Relaxed structures: Cu2HfSSe2

A uniaxial stress strained Cu2HfSSe2 along [010]. Positive strain is tensile. Indices refer to the conventional cell of the ordered crystal (C2/m). The atoms and the rest of the lattice relaxed, so that the only stress is the imposed one.

Cu2HfSSe2 (C2/m), relaxed in HSE06 (VASP):
{"group": "C2/m", "cell": {"a": 18.808, "b": 3.821, "c": 6.834, "beta": 95.18}, "sites": [["Cu", "4i", 0.0392, 0, 0.1687], ["Cu", "4i", 0.2066, 0.5, 0.4468], ["Hf", "4i", 0.1453, 0.5, 0.0513], ["S", "4i", 0.0884, 0, 0.8634], ["Se", "4i", 0.0799, 0.5, 0.3608], ["Se", "4i", 0.2451, 0, 0.2129]]}

Cu2HfSSe2 (C2/m), relaxed in PBEsol (VASP):
{"group": "C2/m", "cell": {"a": 18.596, "b": 3.778, "c": 6.682, "beta": 95.89}, "sites": [["Cu", "4i", 0.0412, 0, 0.1663], ["Cu", "4i", 0.209, 0.5, 0.437], ["Hf", "4i", 0.1437, 0.5, 0.0457], ["S", "4i", 0.0847, 0, 0.8515], ["Se", "4i", 0.0801, 0.5, 0.3684], ["Se", "4i", 0.2458, 0, 0.2131]]}

Cu2HfSSe2 (C2/m), relaxed in BEEF-vdW (VASP):
{"group": "C2/m", "cell": {"a": 18.984, "b": 3.852, "c": 6.932, "beta": 95.84}, "sites": [["Cu", "4i", 0.0403, 0, 0.1661], ["Cu", "4i", 0.2069, 0.5, 0.4477], ["Hf", "4i", 0.1448, 0.5, 0.054], ["S", "4i", 0.0879, 0, 0.8635], ["Se", "4i", 0.0796, 0.5, 0.3633], ["Se", "4i", 0.2459, 0, 0.2108]]}

Cu2HfSSe2 (C2/m), -2.4% uniaxial strain along [010], relaxed in HSE06 (VASP):
{"group": "C2/m", "cell": {"a": 18.895, "b": 3.728, "c": 6.889, "beta": 94.98}, "sites": [["Cu", "4i", 0.0382, 0, 0.1667], ["Cu", "4i", 0.2054, 0.5, 0.4506], ["Hf", "4i", 0.146, 0.5, 0.0567], ["S", "4i", 0.0883, 0, 0.8649], ["Se", "4i", 0.08, 0.5, 0.3631], ["Se", "4i", 0.246, 0, 0.2132]]}

Cu2HfSSe2 (C2/m), -2.4% uniaxial strain along [010], relaxed in PBEsol (VASP):
{"group": "C2/m", "cell": {"a": 18.686, "b": 3.688, "c": 6.745, "beta": 95.69}, "sites": [["Cu", "4i", 0.0402, 0, 0.1638], ["Cu", "4i", 0.2077, 0.5, 0.4405], ["Hf", "4i", 0.1446, 0.5, 0.0508], ["S", "4i", 0.0847, 0, 0.8531], ["Se", "4i", 0.0801, 0.5, 0.3698], ["Se", "4i", 0.2469, 0, 0.2138]]}

Cu2HfSSe2 (C2/m), -2.4% uniaxial strain along [010], relaxed in r2SCAN (VASP):
{"group": "C2/m", "cell": {"a": 18.864, "b": 3.725, "c": 6.85, "beta": 95.93}, "sites": [["Cu", "4i", 0.0399, 0, 0.1644], ["Cu", "4i", 0.2075, 0.5, 0.4435], ["Hf", "4i", 0.1455, 0.5, 0.0524], ["S", "4i", 0.0856, 0, 0.8599], ["Se", "4i", 0.0809, 0.5, 0.364], ["Se", "4i", 0.247, 0, 0.215]]}

Cu2HfSSe2 (C2/m), -2.4% uniaxial strain along [010], relaxed in BEEF-vdW (VASP):
{"group": "C2/m", "cell": {"a": 19.079, "b": 3.759, "c": 6.995, "beta": 95.71}, "sites": [["Cu", "4i", 0.0392, 0, 0.164], ["Cu", "4i", 0.2057, 0.5, 0.4512], ["Hf", "4i", 0.1454, 0.5, 0.0594], ["S", "4i", 0.0878, 0, 0.8652], ["Se", "4i", 0.0797, 0.5, 0.3652], ["Se", "4i", 0.2468, 0, 0.2112]]}

Cu2HfSSe2 (C2/m), -1.2% uniaxial strain along [010], relaxed in HSE06 (VASP):
{"group": "C2/m", "cell": {"a": 18.854, "b": 3.774, "c": 6.865, "beta": 95.08}, "sites": [["Cu", "4i", 0.0388, 0, 0.1676], ["Cu", "4i", 0.2059, 0.5, 0.4488], ["Hf", "4i", 0.1457, 0.5, 0.0541], ["S", "4i", 0.0884, 0, 0.8642], ["Se", "4i", 0.0799, 0.5, 0.3619], ["Se", "4i", 0.2456, 0, 0.213]]}

Cu2HfSSe2 (C2/m), -1.2% uniaxial strain along [010], relaxed in PBEsol (VASP):
{"group": "C2/m", "cell": {"a": 18.64, "b": 3.733, "c": 6.715, "beta": 95.79}, "sites": [["Cu", "4i", 0.0407, 0, 0.165], ["Cu", "4i", 0.2083, 0.5, 0.4388], ["Hf", "4i", 0.1442, 0.5, 0.0483], ["S", "4i", 0.0848, 0, 0.8523], ["Se", "4i", 0.0801, 0.5, 0.3691], ["Se", "4i", 0.2464, 0, 0.2135]]}

Cu2HfSSe2 (C2/m), -1.2% uniaxial strain along [010], relaxed in r2SCAN (VASP):
{"group": "C2/m", "cell": {"a": 18.816, "b": 3.771, "c": 6.82, "beta": 95.98}, "sites": [["Cu", "4i", 0.0402, 0, 0.1658], ["Cu", "4i", 0.208, 0.5, 0.4421], ["Hf", "4i", 0.1451, 0.5, 0.0501], ["S", "4i", 0.0857, 0, 0.8594], ["Se", "4i", 0.0809, 0.5, 0.3633], ["Se", "4i", 0.2465, 0, 0.2149]]}

Cu2HfSSe2 (C2/m), -1.2% uniaxial strain along [010], relaxed in BEEF-vdW (VASP):
{"group": "C2/m", "cell": {"a": 19.032, "b": 3.805, "c": 6.964, "beta": 95.79}, "sites": [["Cu", "4i", 0.0397, 0, 0.165], ["Cu", "4i", 0.2063, 0.5, 0.4494], ["Hf", "4i", 0.1451, 0.5, 0.0567], ["S", "4i", 0.0878, 0, 0.8643], ["Se", "4i", 0.0797, 0.5, 0.3642], ["Se", "4i", 0.2463, 0, 0.211]]}

Cu2HfSSe2 (C2/m), +1.2% uniaxial strain along [010], relaxed in HSE06 (VASP):
{"group": "C2/m", "cell": {"a": 18.762, "b": 3.865, "c": 6.803, "beta": 95.23}, "sites": [["Cu", "4i", 0.0397, 0, 0.1699], ["Cu", "4i", 0.2072, 0.5, 0.4451], ["Hf", "4i", 0.1449, 0.5, 0.0487], ["S", "4i", 0.0885, 0, 0.8626], ["Se", "4i", 0.0798, 0.5, 0.3601], ["Se", "4i", 0.2446, 0, 0.2126]]}

Cu2HfSSe2 (C2/m), +1.2% uniaxial strain along [010], relaxed in PBEsol (VASP):
{"group": "C2/m", "cell": {"a": 18.555, "b": 3.824, "c": 6.647, "beta": 95.98}, "sites": [["Cu", "4i", 0.0417, 0, 0.1676], ["Cu", "4i", 0.2097, 0.5, 0.435], ["Hf", "4i", 0.1433, 0.5, 0.0429], ["S", "4i", 0.0847, 0, 0.8507], ["Se", "4i", 0.0802, 0.5, 0.3678], ["Se", "4i", 0.2453, 0, 0.2128]]}

Cu2HfSSe2 (C2/m), +1.2% uniaxial strain along [010], relaxed in r2SCAN (VASP):
{"group": "C2/m", "cell": {"a": 18.73, "b": 3.863, "c": 6.756, "beta": 96.15}, "sites": [["Cu", "4i", 0.0412, 0, 0.168], ["Cu", "4i", 0.2093, 0.5, 0.4383], ["Hf", "4i", 0.1443, 0.5, 0.0446], ["S", "4i", 0.0858, 0, 0.8578], ["Se", "4i", 0.0809, 0.5, 0.3616], ["Se", "4i", 0.2456, 0, 0.2144]]}

Cu2HfSSe2 (C2/m), +1.2% uniaxial strain along [010], relaxed in BEEF-vdW (VASP):
{"group": "C2/m", "cell": {"a": 18.938, "b": 3.898, "c": 6.899, "beta": 95.9}, "sites": [["Cu", "4i", 0.0408, 0, 0.1672], ["Cu", "4i", 0.2075, 0.5, 0.4457], ["Hf", "4i", 0.1444, 0.5, 0.0511], ["S", "4i", 0.0879, 0, 0.8625], ["Se", "4i", 0.0797, 0.5, 0.3625], ["Se", "4i", 0.2454, 0, 0.2105]]}

Cu2HfSSe2 (C2/m), +2.4% uniaxial strain along [010], relaxed in HSE06 (VASP):
{"group": "C2/m", "cell": {"a": 18.724, "b": 3.911, "c": 6.773, "beta": 95.32}, "sites": [["Cu", "4i", 0.0401, 0, 0.1712], ["Cu", "4i", 0.2079, 0.5, 0.4432], ["Hf", "4i", 0.1445, 0.5, 0.0459], ["S", "4i", 0.0885, 0, 0.8618], ["Se", "4i", 0.08, 0.5, 0.3592], ["Se", "4i", 0.2442, 0, 0.2123]]}

Cu2HfSSe2 (C2/m), +2.4% uniaxial strain along [010], relaxed in PBEsol (VASP):
{"group": "C2/m", "cell": {"a": 18.515, "b": 3.869, "c": 6.612, "beta": 96.06}, "sites": [["Cu", "4i", 0.0421, 0, 0.1688], ["Cu", "4i", 0.2103, 0.5, 0.4333], ["Hf", "4i", 0.1428, 0.5, 0.0402], ["S", "4i", 0.0847, 0, 0.8498], ["Se", "4i", 0.0802, 0.5, 0.3672], ["Se", "4i", 0.2447, 0, 0.2123]]}

Cu2HfSSe2 (C2/m), +2.4% uniaxial strain along [010], relaxed in r2SCAN (VASP):
{"group": "C2/m", "cell": {"a": 18.687, "b": 3.909, "c": 6.723, "beta": 96.21}, "sites": [["Cu", "4i", 0.0417, 0, 0.1692], ["Cu", "4i", 0.2098, 0.5, 0.4368], ["Hf", "4i", 0.1439, 0.5, 0.0419], ["S", "4i", 0.0858, 0, 0.857], ["Se", "4i", 0.0808, 0.5, 0.3609], ["Se", "4i", 0.2451, 0, 0.2142]]}

Cu2HfSSe2 (C2/m), +2.4% uniaxial strain along [010], relaxed in BEEF-vdW (VASP):
{"group": "C2/m", "cell": {"a": 18.896, "b": 3.944, "c": 6.861, "beta": 95.93}, "sites": [["Cu", "4i", 0.0412, 0, 0.1688], ["Cu", "4i", 0.2083, 0.5, 0.4435], ["Hf", "4i", 0.1439, 0.5, 0.0481], ["S", "4i", 0.0879, 0, 0.8615], ["Se", "4i", 0.0798, 0.5, 0.362], ["Se", "4i", 0.245, 0, 0.2102]]}

Cu2HfSSe2 (C2/m), +2.4% uniaxial strain along [010], other dimensions held, relaxed in HSE06 (VASP):
{"group": "C2/m", "cell": {"a": 18.807, "b": 3.911, "c": 6.834, "beta": 95.17}, "sites": [["Cu", "4i", 0.04, 0, 0.1706], ["Cu", "4i", 0.2074, 0.5, 0.445], ["Hf", "4i", 0.145, 0.5, 0.0481], ["S", "4i", 0.0889, 0, 0.8656], ["Se", "4i", 0.08, 0.5, 0.3576], ["Se", "4i", 0.2444, 0, 0.2128]]}

Cu2HfSSe2 (C2/m), +2.4% uniaxial strain along [010], other dimensions held, relaxed in PBEsol (VASP):
{"group": "C2/m", "cell": {"a": 18.596, "b": 3.869, "c": 6.682, "beta": 95.89}, "sites": [["Cu", "4i", 0.0419, 0, 0.1683], ["Cu", "4i", 0.2101, 0.5, 0.4346], ["Hf", "4i", 0.1433, 0.5, 0.0427], ["S", "4i", 0.0851, 0, 0.8543], ["Se", "4i", 0.0804, 0.5, 0.3653], ["Se", "4i", 0.245, 0, 0.2133]]}

Cu2HfSSe2 (C2/m), +2.4% uniaxial strain along [010], other dimensions held, relaxed in r2SCAN (VASP):
{"group": "C2/m", "cell": {"a": 18.771, "b": 3.909, "c": 6.789, "beta": 96.07}, "sites": [["Cu", "4i", 0.0415, 0, 0.1688], ["Cu", "4i", 0.2096, 0.5, 0.4381], ["Hf", "4i", 0.1444, 0.5, 0.0443], ["S", "4i", 0.0861, 0, 0.8611], ["Se", "4i", 0.081, 0.5, 0.3592], ["Se", "4i", 0.2454, 0, 0.2148]]}

Cu2HfSSe2 (C2/m), +2.4% uniaxial strain along [010], other dimensions held, relaxed in BEEF-vdW (VASP):
{"group": "C2/m", "cell": {"a": 18.984, "b": 3.944, "c": 6.933, "beta": 95.85}, "sites": [["Cu", "4i", 0.0411, 0, 0.168], ["Cu", "4i", 0.2079, 0.5, 0.4456], ["Hf", "4i", 0.1445, 0.5, 0.0506], ["S", "4i", 0.0883, 0, 0.8657], ["Se", "4i", 0.0799, 0.5, 0.36], ["Se", "4i", 0.2452, 0, 0.2107]]}
